Relaxed structures: LaFeCuAl5

Shear strain was applied to LaFeCuAl5 between [001] and [010]. The strain is the decrease of the right angle between them, in hundredths of a radian. Indices refer to the conventional cell of the ordered crystal (Imm2). Only the atoms relaxed in the strained cells.

LaFeCuAl5 (Imm2), relaxed in PBEsol (our DFT code):
{"group": "Imm2", "cell": {"a": 3.98, "b": 7.115, "c": 9.638}, "sites": [["Al", "2b", 0, 0.5, 0.9973], ["Al", "4d", 0, 0.1827, 0.3369], ["Al", "4d", 0, 0.1941, 0.6553], ["Cu", "2b", 0, 0.5, 0.2417], ["Fe", "2b", 0, 0.5, 0.7609], ["La", "2a", 0, 0, 0.0007]]}

LaFeCuAl5 (Imm2), relaxed in HSE06 (our DFT code):
{"group": "Imm2", "cell": {"a": 4.018, "b": 7.042, "c": 9.828}, "sites": [["Al", "2b", 0, 0.5, 0.9978], ["Al", "4d", 0, 0.181, 0.3356], ["Al", "4d", 0, 0.1992, 0.6568], ["Cu", "2b", 0, 0.5, 0.2371], ["Fe", "2b", 0, 0.5, 0.7709], ["La", "2a", 0, 0, 0.9942]]}

LaFeCuAl5 (Imm2), relaxed in optB88-vdW (SIESTA):
{"group": "Imm2", "cell": {"a": 4.039, "b": 7.21, "c": 9.785}, "sites": [["Al", "2b", 0, 0.5, 0.9977], ["Al", "4d", 0, 0.1823, 0.3373], ["Al", "4d", 0, 0.1958, 0.6541], ["Cu", "2b", 0, 0.5, 0.2428], ["Fe", "2b", 0, 0.5, 0.7621], ["La", "2a", 0, 0, 0.9996]]}

LaFeCuAl5 (Imm2), +2.25% shear strain between [001] and [010], relaxed in r2SCAN (our DFT code):
{"group": "Cm", "cell": {"a": 11.92, "b": 4.007, "c": 7.119, "beta": 125.37}, "sites": [["Al", "2a", 0.0028, 0, 0.5025], ["Al", "2a", 0.1641, 0.5, 0.8464], ["Al", "2a", 0.1645, 0.5, 0.4834], ["Al", "2a", 0.3428, 0, 0.5361], ["Al", "2a", 0.3434, 0, 0.1492], ["Cu", "2a", 0.2603, 0.5, 0.2588], ["Fe", "2a", 0.2366, 0, 0.7383], ["La", "2a", 0.0005, 0, 0.0003]]}

LaFeCuAl5 (Imm2), +2.25% shear strain between [001] and [010], relaxed in PBEsol (our DFT code):
{"group": "Cm", "cell": {"a": 11.851, "b": 3.98, "c": 7.115, "beta": 125.6}, "sites": [["Al", "2a", 0.0027, 0, 0.5024], ["Al", "2a", 0.1628, 0.5, 0.8461], ["Al", "2a", 0.1635, 0.5, 0.4815], ["Al", "2a", 0.3444, 0, 0.5381], ["Al", "2a", 0.3449, 0, 0.1504], ["Cu", "2a", 0.2583, 0.5, 0.2567], ["Fe", "2a", 0.2392, 0, 0.741], ["La", "2a", 0.4992, 0.5, 0.9988]]}

LaFeCuAl5 (Imm2), +2.25% shear strain between [001] and [010], relaxed in HSE06 (our DFT code):
{"group": "Cm", "cell": {"a": 11.962, "b": 4.018, "c": 7.043, "beta": 124.77}, "sites": [["Al", "2a", 0.0022, 0, 0.5022], ["Al", "2a", 0.1643, 0.5, 0.4837], ["Al", "2a", 0.1645, 0.5, 0.8459], ["Al", "2a", 0.3427, 0, 0.5415], ["Al", "2a", 0.3436, 0, 0.1439], ["Cu", "2a", 0.2629, 0.5, 0.2611], ["Fe", "2a", 0.229, 0, 0.7308], ["La", "2a", 0.0057, 0, 0.0059]]}

LaFeCuAl5 (Imm2), +2.25% shear strain between [001] and [010], relaxed in optB88-vdW (SIESTA):
{"group": "Cm", "cell": {"a": 12.024, "b": 4.038, "c": 7.212, "beta": 125.55}, "sites": [["Al", "2a", 0.0024, 0, 0.502], ["Al", "2a", 0.1623, 0.5, 0.8454], ["Al", "2a", 0.1631, 0.5, 0.4814], ["Al", "2a", 0.3456, 0, 0.5409], ["Al", "2a", 0.3463, 0, 0.15], ["Cu", "2a", 0.2571, 0.5, 0.2556], ["Fe", "2a", 0.2381, 0, 0.7399], ["La", "2a", 0.0003, 0, 0.9999]]}

LaFeCuAl5 (Imm2), +4.5% shear strain between [001] and [010], relaxed in r2SCAN (our DFT code):
{"group": "Cm", "cell": {"a": 11.791, "b": 4.007, "c": 7.12, "beta": 124.53}, "sites": [["Al", "2a", 0.0029, 0, 0.5022], ["Al", "2a", 0.164, 0.5, 0.8469], ["Al", "2a", 0.1648, 0.5, 0.4844], ["Al", "2a", 0.3424, 0, 0.5352], ["Al", "2a", 0.3436, 0, 0.1491], ["Cu", "2a", 0.2603, 0.5, 0.2573], ["Fe", "2a", 0.2366, 0, 0.7401], ["La", "2a", 0.0003, 0, 0.9998]]}

LaFeCuAl5 (Imm2), +4.5% shear strain between [001] and [010], relaxed in PBEsol (our DFT code):
{"group": "Cm", "cell": {"a": 11.722, "b": 3.98, "c": 7.117, "beta": 124.76}, "sites": [["Al", "2a", 0.0028, 0, 0.5021], ["Al", "2a", 0.1626, 0.5, 0.8465], ["Al", "2a", 0.164, 0.5, 0.4827], ["Al", "2a", 0.344, 0, 0.5372], ["Al", "2a", 0.3452, 0, 0.1503], ["Cu", "2a", 0.2583, 0.5, 0.2552], ["Fe", "2a", 0.2392, 0, 0.7429], ["La", "2a", 0.4989, 0.5, 0.998]]}

LaFeCuAl5 (Imm2), +4.5% shear strain between [001] and [010], relaxed in HSE06 (our DFT code):
{"group": "Cm", "cell": {"a": 11.833, "b": 4.018, "c": 7.044, "beta": 123.91}, "sites": [["Al", "2a", 0.0022, 0, 0.5022], ["Al", "2a", 0.1645, 0.5, 0.4844], ["Al", "2a", 0.1648, 0.5, 0.8466], ["Al", "2a", 0.3422, 0, 0.5404], ["Al", "2a", 0.3438, 0, 0.1436], ["Cu", "2a", 0.263, 0.5, 0.2594], ["Fe", "2a", 0.2291, 0, 0.7326], ["La", "2a", 0.0053, 0, 0.0057]]}

LaFeCuAl5 (Imm2), +4.5% shear strain between [001] and [010], relaxed in optB88-vdW (SIESTA):
{"group": "Cm", "cell": {"a": 11.894, "b": 4.038, "c": 7.213, "beta": 124.71}, "sites": [["Al", "2a", 0.0024, 0, 0.5017], ["Al", "2a", 0.1621, 0.5, 0.8458], ["Al", "2a", 0.1635, 0.5, 0.4824], ["Al", "2a", 0.3452, 0, 0.5401], ["Al", "2a", 0.3465, 0, 0.1501], ["Cu", "2a", 0.2571, 0.5, 0.254], ["Fe", "2a", 0.2382, 0, 0.7418], ["La", "2a", 0.4999, 0.5, 0.9991]]}

LaFeCuAl5 (Imm2), +6.75% shear strain between [001] and [010], relaxed in r2SCAN (our DFT code):
{"group": "Cm", "cell": {"a": 11.662, "b": 4.007, "c": 7.123, "beta": 123.68}, "sites": [["Al", "2a", 0.0029, 0, 0.5019], ["Al", "2a", 0.164, 0.5, 0.8475], ["Al", "2a", 0.1652, 0.5, 0.4854], ["Al", "2a", 0.342, 0, 0.5342], ["Al", "2a", 0.3438, 0, 0.149], ["Cu", "2a", 0.2604, 0.5, 0.256], ["Fe", "2a", 0.2367, 0, 0.7418], ["La", "2a", 0.4999, 0.5, 0.9991]]}

LaFeCuAl5 (Imm2), +6.75% shear strain between [001] and [010], relaxed in PBEsol (our DFT code):
{"group": "Cm", "cell": {"a": 11.594, "b": 3.98, "c": 7.119, "beta": 123.92}, "sites": [["Al", "2a", 0.0028, 0, 0.5019], ["Al", "2a", 0.1625, 0.5, 0.8471], ["Al", "2a", 0.1645, 0.5, 0.484], ["Al", "2a", 0.3436, 0, 0.5363], ["Al", "2a", 0.3454, 0, 0.1503], ["Cu", "2a", 0.2584, 0.5, 0.2538], ["Fe", "2a", 0.2393, 0, 0.7448], ["La", "2a", 0.4985, 0.5, 0.9968]]}

LaFeCuAl5 (Imm2), +6.75% shear strain between [001] and [010], relaxed in HSE06 (our DFT code):
{"group": "Cm", "cell": {"a": 11.704, "b": 4.018, "c": 7.046, "beta": 123.05}, "sites": [["Al", "2a", 0.0023, 0, 0.5021], ["Al", "2a", 0.1648, 0.5, 0.4853], ["Al", "2a", 0.1653, 0.5, 0.8475], ["Al", "2a", 0.3416, 0, 0.5392], ["Al", "2a", 0.344, 0, 0.1435], ["Cu", "2a", 0.2631, 0.5, 0.2579], ["Fe", "2a", 0.2292, 0, 0.7345], ["La", "2a", 0.0048, 0, 0.005]]}

LaFeCuAl5 (Imm2), +6.75% shear strain between [001] and [010], relaxed in optB88-vdW (SIESTA):
{"group": "Cm", "cell": {"a": 11.764, "b": 4.038, "c": 7.216, "beta": 123.87}, "sites": [["Al", "2a", 0.0025, 0, 0.5014], ["Al", "2a", 0.1622, 0.5, 0.8464], ["Al", "2a", 0.1639, 0.5, 0.4836], ["Al", "2a", 0.3448, 0, 0.5391], ["Al", "2a", 0.3468, 0, 0.1501], ["Cu", "2a", 0.2571, 0.5, 0.2526], ["Fe", "2a", 0.2382, 0, 0.7436], ["La", "2a", 0.4996, 0.5, 0.9981]]}
